Relaxed structures: ZnS

Films of ZnS with (10-10) faces were cut to different thicknesses. Each has the bulk's composition, and bare surfaces. The in-plane lattice was held at the bulk's, and all atoms relaxed.

The (10-10) surface of ZnS (P63mc), 16.4 Å film, relaxed in PBEsol (VASP):
20
Lattice="3.7835 0 0 0 6.2111 0 0 0 27.1986" pbc="T T F"
S 1.892 5.506 6.328
Zn 1.892 3.42 7.018
Zn 0 6.123 7.474
S 0 2.291 7.598
S 0 5.401 9.732
Zn 0 3.076 9.818
Zn 1.892 6.155 10.837
S 1.892 2.277 10.885
S 1.892 5.388 13.034
Zn 1.892 3.064 13.073
Zn 0 6.169 14.126
S 0 2.282 14.164
S 0 5.383 16.313
Zn 0 3.05 16.362
Zn 1.892 6.182 17.381
S 1.892 2.295 17.467
S 1.892 5.397 19.6
Zn 1.892 3.018 19.725
Zn 0 0.315 20.181
S 0 2.4 20.871
